Relaxed structures: Sc5Sb4Se

One point defect at a time was put into Sc5Sb4Se: Se-on-Sb antisite (site 1 of 2); Se-on-Sb antisite (site 2 of 2); Sb interstitial. The perfect cell has 30 atoms. Its lattice was held, and the atoms relaxed.

A neutral Se-on-Sb antisite (site 1 of 2) in Sc5Sb4Se (Immm), 30-atom cell, relaxed in r2SCAN:
30
Lattice="4.0938 5.8141 0 8.1875 -5.8141 0 -2.0469 -2.907 -10.274" pbc="T T T"
Se 6.141 -5.814 -10.255
Sc 2.047 -2.907 -10.27
Se 2.039 0.017 -10.268
Se 6.149 -0.017 -10.268
Sc 6.173 -2.908 -10.235
Sc 10.202 -2.906 -10.235
Sc 4.097 -5.862 -8.31
Sc 8.184 -5.766 -8.31
Se 8.188 -2.907 -8.258
Sc 4.094 0 -8.315
Sb -0.006 -2.885 -8.227
Sb 4.1 -2.93 -8.227
Sb 6.141 -5.814 -6.234
Sc 6.187 -2.906 -6.192
Sc 10.188 -2.908 -6.192
Sb 2.047 0.007 -6.229
Sb 6.141 -0.007 -6.229
Sc 2.047 -2.907 -6.135
Sb 4.121 -2.907 -4.072
Sb 8.188 -2.907 -4.06
Sc 0.001 0 -4.132
Sc 4.094 0 -4.109
Sc 8.186 0 -4.132
Sb 4.067 2.907 -4.072
Sc 6.142 -2.908 -1.953
Sc 10.233 -2.906 -1.953
Sb 2.028 -0.001 -2.02
Sb 6.159 0.001 -2.02
Sb 10.234 0 -2.03
Sc 6.141 2.907 -1.992

A neutral Se-on-Sb antisite (site 1 of 2) in Sc5Sb4Se (Immm), 30-atom cell, relaxed in PBEsol:
30
Lattice="4.0349 5.7391 0 8.0699 -5.7391 0 -2.0175 -2.8696 -10.1445" pbc="T T T"
Se 6.052 -5.739 -10.127
Sc 2.017 -2.87 -10.14
Sc 6.096 -2.876 -10.093
Sc 10.044 -2.863 -10.093
Sc 4.035 -5.81 -8.234
Sc 8.069 -5.668 -8.234
Sc 4.035 0 -8.242
Sb 4.036 -2.898 -8.111
Se 8.07 -2.87 -8.142
Sb -0.001 -2.841 -8.111
Sb 6.052 -5.739 -6.163
Sb 2.024 0.004 -6.155
Sb 6.046 -0.004 -6.155
Sc 6.118 -2.868 -6.127
Sc 10.021 -2.871 -6.127
Sc 2.017 -2.87 -6.043
Sc 0.002 0 -4.091
Sc 4.035 0 -4.055
Sc 8.068 0 -4.091
Sb 4.075 -2.87 -4.018
Sb 8.07 -2.87 -3.996
Sb 3.995 2.87 -4.018
Sb 1.992 0 -2
Sb 6.078 0 -2
Sb 10.087 0 -2.018
Sc 6.056 -2.871 -1.892
Sc 10.083 -2.868 -1.892
Sc 6.052 2.87 -1.948
Se 4.033 2.882 0.001
Se 8.071 2.857 0.001

A neutral Se-on-Sb antisite (site 2 of 2) in Sc5Sb4Se (Immm), 30-atom cell, relaxed in r2SCAN:
30
Lattice="4.0938 5.8141 0 8.1875 -5.8141 0 -2.0469 -2.907 -10.274" pbc="T T T"
Sc 2.047 -2.907 -10.253
Sc 4.092 -5.815 -8.322
Sc 0.002 0.001 -8.322
Sc 4.094 0 -8.326
Sb -0.02 -2.908 -8.209
Sb 4.114 -2.906 -8.209
Sb 8.188 -2.907 -8.217
Sb 6.141 -5.814 -6.218
Sb 2.043 0.008 -6.223
Sb 6.145 -0.007 -6.223
Sc 2.047 -2.907 -6.139
Sc 6.174 -2.908 -6.096
Sc 10.201 -2.906 -6.096
Sc 8.187 -5.756 -4.13
Sc 8.188 -0.058 -4.13
Sc 4.094 0 -4.131
Sb 4.098 -2.933 -4.049
Se 8.188 -2.907 -4.047
Sb 4.089 2.933 -4.049
Sb 10.234 0 -2.053
Sc 6.174 -2.907 -2.006
Sc 10.201 -2.907 -2.006
Sb 2.047 0.007 -2.044
Sb 6.141 -0.007 -2.044
Sc 6.141 2.907 -1.959
Sc 8.187 -5.808 -0.002
Se 4.108 -2.905 -0.016
Se 8.188 -2.907 -0.026
Sc 8.188 -0.006 -0.002
Se 4.079 2.905 -0.016

A neutral Se-on-Sb antisite (site 2 of 2) in Sc5Sb4Se (Immm), 30-atom cell, relaxed in PBEsol:
30
Lattice="4.0349 5.7391 0 8.0699 -5.7391 0 -2.0175 -2.8696 -10.1445" pbc="T T T"
Sc 2.017 -2.87 -10.112
Sc 4.035 -5.74 -8.25
Sc 0 0.001 -8.25
Sc 4.035 0 -8.26
Sb -0.029 -2.87 -8.086
Sb 4.064 -2.869 -8.086
Sb 8.07 -2.87 -8.104
Sb 6.052 -5.739 -6.152
Sb 2.016 0.006 -6.16
Sb 6.054 -0.006 -6.16
Sc 2.017 -2.87 -6.054
Sc 6.1 -2.87 -5.991
Sc 10.04 -2.869 -5.991
Sc 8.072 -5.664 -4.086
Sc 8.068 -0.075 -4.086
Sc 4.035 0 -4.09
Sb 4.034 -2.901 -3.988
Se 8.07 -2.87 -3.99
Sb 4.036 2.901 -3.988
Sc 6.098 -2.869 -1.966
Sc 10.042 -2.87 -1.966
Sb 2.023 0.004 -2.025
Sb 6.047 -0.004 -2.025
Sb 10.087 0 -2.036
Sc 6.052 2.87 -1.904
Sc 8.07 -5.732 -0.003
Se 4.055 -2.868 -0.022
Se 8.07 -2.87 -0.022
Sc 8.07 -0.007 -0.003
Se 4.015 2.868 -0.022

A neutral Sb interstitial in Sc5Sb4Se (Immm), 30-atom cell, relaxed in r2SCAN (doubtful: the result may have an error that comes from the set-up or the analysis):
31
Lattice="4.0938 5.8141 0 8.1875 -5.8141 0 -2.0469 -2.907 -10.274" pbc="T T T"
Se 6.753 -5.027 -9.816
Sc 4.197 -5.822 -8.435
Sb -0.131 -2.949 -8.354
Sb 4.044 -2.943 -8.292
Sc 4.055 -0.067 -8.329
Sb 8.228 -2.903 -8.183
Sc 0.177 -0.059 -8.037
Sc 1.851 -3.006 -6.315
Sb 6.113 -0.067 -6.339
Sb 6.088 -5.869 -6.234
Sc 6.106 -2.957 -6.206
Sc 2.025 2.854 -6.157
Sb 2.145 -0.084 -6.125
Sb 3.831 -2.992 -4.349
Sc -0.053 -0.112 -4.214
Sc 8.072 -0.099 -4.23
Sb 8.113 -2.998 -4.14
Sc 4.135 -0.054 -4.12
Sb 3.984 2.812 -4.053
Sc 5.726 -2.903 -2.437
Sb 10.12 -0.178 -2.211
Sb 1.993 -0.16 -2.125
Sc 6.065 2.786 -2.083
Sb 6.147 -0.109 -2.035
Sc 9.974 -3.101 -1.904
Sb 7.409 -3.958 -0.626
Sc 4.03 -0.132 -0.06
Se 8.021 2.971 -0.093
Sc 4.077 5.134 -0.05
Sc 8.194 0.35 -0.028
Se 4.074 2.569 -0.037

A neutral Sb interstitial in Sc5Sb4Se (Immm), 30-atom cell, relaxed in PBEsol (doubtful: the result may have an error that comes from the set-up or the analysis):
31
Lattice="4.0349 5.7391 0 8.0699 -5.7391 0 -2.0175 -2.8696 -10.1445" pbc="T T T"
Se 6.636 -4.949 -9.668
Sc 4.09 -5.694 -8.366
Sb -0.178 -2.875 -8.277
Sc 3.988 -0.031 -8.256
Sb 3.991 -2.87 -8.161
Sb 8.133 -2.835 -8.096
Sc 0.226 -0.037 -7.945
Sc 1.777 -2.964 -6.267
Sb 6.021 -0.064 -6.271
Sb 5.989 -5.789 -6.186
Sc 6.041 -2.919 -6.103
Sc 1.992 2.814 -6.056
Sb 2.146 -0.084 -6.021
Sb 3.744 -2.945 -4.334
Sc -0.063 -0.099 -4.184
Sc 7.947 -0.09 -4.189
Sb 7.999 -2.957 -4.028
Sc 4.119 -0.051 -4.043
Sb 3.936 2.781 -3.992
Sc 5.563 -2.894 -2.385
Sb 9.961 -0.21 -2.193
Sb 1.968 -0.183 -2.123
Sb 6.088 -0.144 -1.982
Sc 5.988 2.717 -2.026
Sc 9.906 -3.096 -1.835
Sb 7.311 -3.931 -0.639
Se 3.889 -2.787 -0.082
Sc 3.969 -0.14 -0.052
Sc 4.013 5.02 -0.103
Sc 8.088 0.375 -0.008
Se 4.018 2.497 -0.035
